Relaxed structures: SnSiGe2

A uniaxial stress strained SnSiGe2 along [100]. Positive strain is tensile. Indices refer to the conventional cell of the ordered crystal (Pmm2). On the tetragonal axes of the simpler crystal in which Si and Ge aren't told apart, [100] is of the type <100>. The atoms and the rest of the lattice relaxed, so that the only stress is the imposed one.

SnSiGe2 (Pmm2), relaxed in TPSS (VASP):
{"group": "Pmm2", "cell": {"a": 4.15, "b": 4.181, "c": 5.913}, "sites": [["Ge", "1a", 0, 0, 0.5051], ["Ge", "1b", 0, 0.5, 0.2681], ["Si", "1c", 0.5, 0, 0.7327], ["Sn", "1d", 0.5, 0.5, 0.9941]]}

SnSiGe2 (Pmm2), relaxed in SCAN+rVV10 (VASP):
{"group": "Pmm2", "cell": {"a": 4.094, "b": 4.116, "c": 5.829}, "sites": [["Ge", "1a", 0, 0, 0.5051], ["Ge", "1b", 0, 0.5, 0.2693], ["Si", "1c", 0.5, 0, 0.731], ["Sn", "1d", 0.5, 0.5, 0.9946]]}

SnSiGe2 (Pmm2), -0.8% uniaxial strain along [100], relaxed in r2SCAN (VASP):
{"group": "Pmm2", "cell": {"a": 4.082, "b": 4.135, "c": 5.875}, "sites": [["Ge", "1a", 0, 0, 0.5045], ["Ge", "1b", 0, 0.5, 0.2689], ["Si", "1c", 0.5, 0, 0.7326], ["Sn", "1d", 0.5, 0.5, 0.9941]]}

SnSiGe2 (Pmm2), -0.8% uniaxial strain along [100], relaxed in PBEsol (Quantum ESPRESSO):
{"group": "Pmm2", "cell": {"a": 4.068, "b": 4.143, "c": 5.871}, "sites": [["Ge", "1a", 0, 0, 0.5038], ["Ge", "1b", 0, 0.5, 0.2702], ["Si", "1c", 0.5, 0, 0.7329], ["Sn", "1d", 0.5, 0.5, 0.993]]}

SnSiGe2 (Pmm2), -0.8% uniaxial strain along [100], relaxed in LDA (GPAW):
{"group": "Pmm2", "cell": {"a": 4.041, "b": 4.107, "c": 5.813}, "sites": [["Ge", "1a", 0, 0, 0.5035], ["Ge", "1b", 0, 0.5, 0.2691], ["Si", "1c", 0.5, 0, 0.7337], ["Sn", "1d", 0.5, 0.5, 0.9937]]}

SnSiGe2 (Pmm2), -0.8% uniaxial strain along [100], relaxed in TPSS (VASP):
{"group": "Pmm2", "cell": {"a": 4.117, "b": 4.188, "c": 5.933}, "sites": [["Ge", "1a", 0, 0, 0.5044], ["Ge", "1b", 0, 0.5, 0.2692], ["Si", "1c", 0.5, 0, 0.7334], ["Sn", "1d", 0.5, 0.5, 0.993]]}

SnSiGe2 (Pmm2), -0.8% uniaxial strain along [100], relaxed in SCAN+rVV10 (VASP):
{"group": "Pmm2", "cell": {"a": 4.062, "b": 4.119, "c": 5.846}, "sites": [["Ge", "1a", 0, 0, 0.5046], ["Ge", "1b", 0, 0.5, 0.27], ["Si", "1c", 0.5, 0, 0.7316], ["Sn", "1d", 0.5, 0.5, 0.9938]]}

SnSiGe2 (Pmm2), -0.8% uniaxial strain along [100], relaxed in HSE06 (VASP):
{"group": "Pmm2", "cell": {"a": 4.078, "b": 4.133, "c": 5.884}, "sites": [["Ge", "1a", 0, 0, 0.5044], ["Ge", "1b", 0, 0.5, 0.2686], ["Si", "1c", 0.5, 0, 0.7331], ["Sn", "1d", 0.5, 0.5, 0.9938]]}

SnSiGe2 (Pmm2), -1.6% uniaxial strain along [100], relaxed in r2SCAN (VASP):
{"group": "Pmm2", "cell": {"a": 4.049, "b": 4.139, "c": 5.892}, "sites": [["Ge", "1a", 0, 0, 0.5039], ["Ge", "1b", 0, 0.5, 0.2698], ["Si", "1c", 0.5, 0, 0.7332], ["Sn", "1d", 0.5, 0.5, 0.9932]]}

SnSiGe2 (Pmm2), -1.6% uniaxial strain along [100], relaxed in PBEsol (Quantum ESPRESSO):
{"group": "Pmm2", "cell": {"a": 4.035, "b": 4.144, "c": 5.889}, "sites": [["Ge", "1a", 0, 0, 0.5033], ["Ge", "1b", 0, 0.5, 0.2708], ["Si", "1c", 0.5, 0, 0.7334], ["Sn", "1d", 0.5, 0.5, 0.9924]]}

SnSiGe2 (Pmm2), -1.6% uniaxial strain along [100], relaxed in LDA (GPAW):
{"group": "Pmm2", "cell": {"a": 4.008, "b": 4.11, "c": 5.832}, "sites": [["Ge", "1a", 0, 0, 0.5029], ["Ge", "1b", 0, 0.5, 0.2699], ["Si", "1c", 0.5, 0, 0.7343], ["Sn", "1d", 0.5, 0.5, 0.993]]}

SnSiGe2 (Pmm2), -1.6% uniaxial strain along [100], relaxed in TPSS (VASP):
{"group": "Pmm2", "cell": {"a": 4.084, "b": 4.19, "c": 5.95}, "sites": [["Ge", "1a", 0, 0, 0.5039], ["Ge", "1b", 0, 0.5, 0.2699], ["Si", "1c", 0.5, 0, 0.7339], ["Sn", "1d", 0.5, 0.5, 0.9924]]}

SnSiGe2 (Pmm2), -1.6% uniaxial strain along [100], relaxed in SCAN+rVV10 (VASP):
{"group": "Pmm2", "cell": {"a": 4.029, "b": 4.123, "c": 5.864}, "sites": [["Ge", "1a", 0, 0, 0.5041], ["Ge", "1b", 0, 0.5, 0.2706], ["Si", "1c", 0.5, 0, 0.7322], ["Sn", "1d", 0.5, 0.5, 0.9931]]}

SnSiGe2 (Pmm2), -1.6% uniaxial strain along [100], relaxed in HSE06 (VASP):
{"group": "Pmm2", "cell": {"a": 4.046, "b": 4.135, "c": 5.9}, "sites": [["Ge", "1a", 0, 0, 0.504], ["Ge", "1b", 0, 0.5, 0.2692], ["Si", "1c", 0.5, 0, 0.7336], ["Sn", "1d", 0.5, 0.5, 0.9932]]}

SnSiGe2 (Pmm2), -2.4% uniaxial strain along [100], relaxed in r2SCAN (VASP):
{"group": "Pmm2", "cell": {"a": 4.016, "b": 4.144, "c": 5.91}, "sites": [["Ge", "1a", 0, 0, 0.5033], ["Ge", "1b", 0, 0.5, 0.2706], ["Si", "1c", 0.5, 0, 0.7338], ["Sn", "1d", 0.5, 0.5, 0.9924]]}

SnSiGe2 (Pmm2), -2.4% uniaxial strain along [100], relaxed in PBEsol (Quantum ESPRESSO):
{"group": "Pmm2", "cell": {"a": 4.003, "b": 4.146, "c": 5.906}, "sites": [["Ge", "1a", 0, 0, 0.5028], ["Ge", "1b", 0, 0.5, 0.2715], ["Si", "1c", 0.5, 0, 0.734], ["Sn", "1d", 0.5, 0.5, 0.9917]]}

SnSiGe2 (Pmm2), -2.4% uniaxial strain along [100], relaxed in LDA (GPAW):
{"group": "Pmm2", "cell": {"a": 3.975, "b": 4.111, "c": 5.85}, "sites": [["Ge", "1a", 0, 0, 0.5024], ["Ge", "1b", 0, 0.5, 0.2705], ["Si", "1c", 0.5, 0, 0.7348], ["Sn", "1d", 0.5, 0.5, 0.9923]]}

SnSiGe2 (Pmm2), -2.4% uniaxial strain along [100], relaxed in TPSS (VASP):
{"group": "Pmm2", "cell": {"a": 4.05, "b": 4.191, "c": 5.967}, "sites": [["Ge", "1a", 0, 0, 0.5034], ["Ge", "1b", 0, 0.5, 0.2705], ["Si", "1c", 0.5, 0, 0.7343], ["Sn", "1d", 0.5, 0.5, 0.9917]]}

SnSiGe2 (Pmm2), -2.4% uniaxial strain along [100], relaxed in SCAN+rVV10 (VASP):
{"group": "Pmm2", "cell": {"a": 3.996, "b": 4.126, "c": 5.88}, "sites": [["Ge", "1a", 0, 0, 0.5035], ["Ge", "1b", 0, 0.5, 0.2713], ["Si", "1c", 0.5, 0, 0.7329], ["Sn", "1d", 0.5, 0.5, 0.9924]]}

SnSiGe2 (Pmm2), -2.4% uniaxial strain along [100], relaxed in HSE06 (VASP):
{"group": "Pmm2", "cell": {"a": 4.013, "b": 4.134, "c": 5.917}, "sites": [["Ge", "1a", 0, 0, 0.5036], ["Ge", "1b", 0, 0.5, 0.2697], ["Si", "1c", 0.5, 0, 0.734], ["Sn", "1d", 0.5, 0.5, 0.9927]]}

SnSiGe2 (Pmm2), -2.4% uniaxial strain along [100], other dimensions held, relaxed in r2SCAN (VASP):
{"group": "Pmm2", "cell": {"a": 4.016, "b": 4.134, "c": 5.858}, "sites": [["Ge", "1a", 0, 0, 0.5034], ["Ge", "1b", 0, 0.5, 0.2705], ["Si", "1c", 0.5, 0, 0.7334], ["Sn", "1d", 0.5, 0.5, 0.9926]]}

SnSiGe2 (Pmm2), -2.4% uniaxial strain along [100], other dimensions held, relaxed in PBEsol (Quantum ESPRESSO):
{"group": "Pmm2", "cell": {"a": 4.003, "b": 4.141, "c": 5.851}, "sites": [["Ge", "1a", 0, 0, 0.5028], ["Ge", "1b", 0, 0.5, 0.2717], ["Si", "1c", 0.5, 0, 0.7338], ["Sn", "1d", 0.5, 0.5, 0.9917]]}

SnSiGe2 (Pmm2), -2.4% uniaxial strain along [100], other dimensions held, relaxed in LDA (GPAW):
{"group": "Pmm2", "cell": {"a": 3.975, "b": 4.102, "c": 5.794}, "sites": [["Ge", "1a", 0, 0, 0.5024], ["Ge", "1b", 0, 0.5, 0.2706], ["Si", "1c", 0.5, 0, 0.7346], ["Sn", "1d", 0.5, 0.5, 0.9923]]}

SnSiGe2 (Pmm2), -2.4% uniaxial strain along [100], other dimensions held, relaxed in TPSS (VASP):
{"group": "Pmm2", "cell": {"a": 4.05, "b": 4.181, "c": 5.913}, "sites": [["Ge", "1a", 0, 0, 0.5034], ["Ge", "1b", 0, 0.5, 0.2706], ["Si", "1c", 0.5, 0, 0.7341], ["Sn", "1d", 0.5, 0.5, 0.9918]]}

SnSiGe2 (Pmm2), -2.4% uniaxial strain along [100], other dimensions held, relaxed in SCAN+rVV10 (VASP):
{"group": "Pmm2", "cell": {"a": 3.996, "b": 4.116, "c": 5.828}, "sites": [["Ge", "1a", 0, 0, 0.5035], ["Ge", "1b", 0, 0.5, 0.2714], ["Si", "1c", 0.5, 0, 0.7326], ["Sn", "1d", 0.5, 0.5, 0.9925]]}

SnSiGe2 (Pmm2), -2.4% uniaxial strain along [100], other dimensions held, relaxed in HSE06 (VASP):
{"group": "Pmm2", "cell": {"a": 4.013, "b": 4.132, "c": 5.868}, "sites": [["Ge", "1a", 0, 0, 0.5035], ["Ge", "1b", 0, 0.5, 0.27], ["Si", "1c", 0.5, 0, 0.7339], ["Sn", "1d", 0.5, 0.5, 0.9926]]}
